Relaxed structures: AlB3P4

One point defect at a time was put into AlB3P4: B vacancy (site 1 of 3); B vacancy (site 2 of 3); B-on-P antisite (site 3 of 4). The perfect cell has 32 atoms. Its lattice was held, and the atoms relaxed.

AlB3P4 (R3m), relaxed in r2SCAN+D3(BJ):
{"group": "R3m", "cell": {"a": 3.337, "c": 33.656}, "sites": [["Al", "3a", 0, 0, 0.2511], ["B", "3a", 0, 0, 0.0069], ["B", "3a", 0, 0, 0.4939], ["B", "3a", 0, 0, 0.7505], ["P", "3a", 0, 0, 0.0652], ["P", "3a", 0, 0, 0.3214], ["P", "3a", 0, 0, 0.5522], ["P", "3a", 0, 0, 0.8088]]}

A neutral B vacancy (site 1 of 3) in AlB3P4 (R3m), 32-atom cell, relaxed in r2SCAN:
{"group": "R3m", "cell": {"a": 6.704, "c": 33.778}, "sites": [["Al", "3a", 0, 0, 0.2521], ["Al", "9b", 0.0051, 0.5026, 0.2528], ["B", "3a", 0, 0, 0.4928], ["B", "3a", 0, 0, 0.7504], ["B", "9b", 0.0023, 0.5012, 0.7498], ["B", "9b", 0.1667, 0.3334, 0.8272], ["B", "9b", 0.168, 0.3361, 0.3402], ["P", "3a", 0, 0, 0.0641], ["P", "3a", 0, 0, 0.322], ["P", "3a", 0, 0, 0.5504], ["P", "3a", 0, 0, 0.8086], ["P", "9b", 0.0011, 0.5005, 0.8082], ["P", "9b", 0.002, 0.501, 0.5523], ["P", "9b", 0.0094, 0.5047, 0.3218], ["P", "9b", 0.1667, 0.3334, 0.3984]]}

A neutral B vacancy (site 1 of 3) in AlB3P4 (R3m), 32-atom cell, relaxed in PBEsol:
{"group": "R3m", "cell": {"a": 6.626, "c": 33.901}, "sites": [["Al", "3a", 0, 0, 0.7474], ["Al", "9b", 0.1701, 0.3401, 0.0795], ["B", "3a", 0, 0, 0.2497], ["B", "3a", 0, 0, 0.5077], ["B", "9b", 0.0027, 0.5013, 0.993], ["B", "9b", 0.1667, 0.3334, 0.8399], ["B", "9b", 0.168, 0.3359, 0.5836], ["P", "3a", 0, 0, 0.1918], ["P", "3a", 0, 0, 0.4505], ["P", "3a", 0, 0, 0.6775], ["P", "3a", 0, 0, 0.9364], ["P", "9b", 0.1667, 0.3334, 0.2683], ["P", "9b", 0.1668, 0.3337, 0.0105], ["P", "9b", 0.1673, 0.3345, 0.5255], ["P", "9b", 0.1684, 0.3368, 0.7818]]}

A neutral B vacancy (site 1 of 3) in AlB3P4 (R3m), 32-atom cell, relaxed in r2SCAN+D3(BJ):
{"group": "R3m", "cell": {"a": 6.673, "c": 33.656}, "sites": [["Al", "3a", 0, 0, 0.7478], ["Al", "9b", 0.1692, 0.3383, 0.0802], ["B", "3a", 0, 0, 0.2496], ["B", "3a", 0, 0, 0.5073], ["B", "9b", 0.0001, 0.5, 0.5062], ["B", "9b", 0.0026, 0.5013, 0.9932], ["B", "9b", 0.1679, 0.3358, 0.5836], ["P", "3a", 0, 0, 0.1914], ["P", "3a", 0, 0, 0.4496], ["P", "3a", 0, 0, 0.6779], ["P", "3a", 0, 0, 0.9362], ["P", "9b", 0, 0.5, 0.935], ["P", "9b", 0.1672, 0.3345, 0.5252], ["P", "9b", 0.1678, 0.3356, 0.7811], ["P", "9b", 0.1701, 0.3402, 0.0113]]}

A neutral B vacancy (site 2 of 3) in AlB3P4 (R3m), 32-atom cell, relaxed in r2SCAN:
{"group": "R3m", "cell": {"a": 6.704, "c": 33.778}, "sites": [["Al", "3a", 0, 0, 0.251], ["Al", "9b", 0.1674, 0.3349, 0.5854], ["B", "3a", 0, 0, 0.0075], ["B", "3a", 0, 0, 0.4939], ["B", "9b", 0.0025, 0.5012, 0.0074], ["B", "9b", 0.0034, 0.5017, 0.493], ["B", "9b", 0.1674, 0.3348, 0.084], ["P", "3a", 0, 0, 0.0656], ["P", "3a", 0, 0, 0.3204], ["P", "3a", 0, 0, 0.5524], ["P", "3a", 0, 0, 0.8071], ["P", "9b", 0.0014, 0.5007, 0.5515], ["P", "9b", 0.0144, 0.5072, 0.065], ["P", "9b", 0.1667, 0.3334, 0.6556], ["P", "9b", 0.1668, 0.3337, 0.142]]}

A neutral B vacancy (site 2 of 3) in AlB3P4 (R3m), 32-atom cell, relaxed in PBEsol:
{"group": "R3m", "cell": {"a": 6.626, "c": 33.901}, "sites": [["Al", "3a", 0, 0, 0.748], ["Al", "9b", 0.0023, 0.5011, 0.7474], ["B", "3a", 0, 0, 0.5065], ["B", "3a", 0, 0, 0.9921], ["B", "9b", 0.0011, 0.5006, 0.2494], ["B", "9b", 0.1677, 0.3354, 0.3255], ["B", "9b", 0.1685, 0.337, 0.8408], ["P", "3a", 0, 0, 0.1938], ["P", "3a", 0, 0, 0.4484], ["P", "3a", 0, 0, 0.6786], ["P", "3a", 0, 0, 0.9342], ["P", "9b", 0.0002, 0.5001, 0.1917], ["P", "9b", 0.1667, 0.3334, 0.0105], ["P", "9b", 0.1669, 0.3338, 0.7829], ["P", "9b", 0.1707, 0.3414, 0.2681]]}

A neutral B vacancy (site 2 of 3) in AlB3P4 (R3m), 32-atom cell, relaxed in r2SCAN+D3(BJ):
{"group": "R3m", "cell": {"a": 6.673, "c": 33.656}, "sites": [["Al", "3a", 0, 0, 0.7488], ["Al", "9b", 0.0017, 0.5008, 0.7478], ["B", "3a", 0, 0, 0.5062], ["B", "3a", 0, 0, 0.9925], ["B", "9b", 0.0014, 0.5007, 0.2494], ["B", "9b", 0.1677, 0.3354, 0.3259], ["B", "9b", 0.1685, 0.3369, 0.8405], ["P", "3a", 0, 0, 0.1934], ["P", "3a", 0, 0, 0.4477], ["P", "3a", 0, 0, 0.6794], ["P", "3a", 0, 0, 0.9344], ["P", "9b", 0.0003, 0.5001, 0.1914], ["P", "9b", 0.1667, 0.3334, 0.011], ["P", "9b", 0.1674, 0.3348, 0.782], ["P", "9b", 0.1728, 0.3456, 0.2682]]}

A neutral B-on-P antisite (site 3 of 4) in AlB3P4 (R3m), 32-atom cell, relaxed in r2SCAN:
{"group": "R3m", "cell": {"a": 6.704, "c": 33.778}, "sites": [["Al", "3a", 0, 0, 0.7512], ["Al", "9b", 0.0339, 0.517, 0.75], ["B", "3a", 0, 0, 0.0483], ["B", "3a", 0, 0, 0.2506], ["B", "3a", 0, 0, 0.506], ["B", "3a", 0, 0, 0.9978], ["B", "9b", 0, 0.5, 0.2509], ["B", "9b", 0.167, 0.3341, 0.8403], ["B", "9b", 0.1671, 0.3341, 0.3276], ["P", "3a", 0, 0, 0.3089], ["P", "3a", 0, 0, 0.565], ["P", "3a", 0, 0, 0.8216], ["P", "9b", 0.0002, 0.5001, 0.5653], ["P", "9b", 0.0015, 0.5008, 0.8209], ["P", "9b", 0.0054, 0.5027, 0.0525], ["P", "9b", 0.1676, 0.3352, 0.6428]]}

A neutral B-on-P antisite (site 3 of 4) in AlB3P4 (R3m), 32-atom cell, relaxed in PBEsol:
{"group": "R3m", "cell": {"a": 6.626, "c": 33.901}, "sites": [["Al", "3a", 0, 0, 0.2486], ["Al", "9b", 0.1849, 0.3698, 0.5829], ["B", "3a", 0, 0, 0.0028], ["B", "3a", 0, 0, 0.4937], ["B", "3a", 0, 0, 0.7494], ["B", "3a", 0, 0, 0.9523], ["B", "9b", 0.0006, 0.5003, 0.0061], ["B", "9b", 0.0007, 0.5003, 0.4927], ["B", "9b", 0.1667, 0.3335, 0.0824], ["P", "3a", 0, 0, 0.178], ["P", "3a", 0, 0, 0.435], ["P", "3a", 0, 0, 0.6914], ["P", "9b", 0.0025, 0.5012, 0.6907], ["P", "9b", 0.1669, 0.3337, 0.7679], ["P", "9b", 0.1674, 0.3349, 0.512], ["P", "9b", 0.1703, 0.3406, 0.2816]]}

A neutral B-on-P antisite (site 3 of 4) in AlB3P4 (R3m), 32-atom cell, relaxed in r2SCAN+D3(BJ):
{"group": "R3m", "cell": {"a": 6.673, "c": 33.656}, "sites": [["Al", "3a", 0, 0, 0.2487], ["Al", "9b", 0.1838, 0.3677, 0.5833], ["B", "3a", 0, 0, 0.0023], ["B", "3a", 0, 0, 0.494], ["B", "3a", 0, 0, 0.7494], ["B", "3a", 0, 0, 0.9517], ["B", "9b", 0.0007, 0.5004, 0.493], ["B", "9b", 0.0008, 0.5004, 0.0058], ["B", "9b", 0.1667, 0.3334, 0.0824], ["P", "3a", 0, 0, 0.1784], ["P", "3a", 0, 0, 0.435], ["P", "3a", 0, 0, 0.6911], ["P", "9b", 0.002, 0.501, 0.6906], ["P", "9b", 0.1668, 0.3336, 0.768], ["P", "9b", 0.1674, 0.3348, 0.5124], ["P", "9b", 0.1695, 0.339, 0.2809]]}
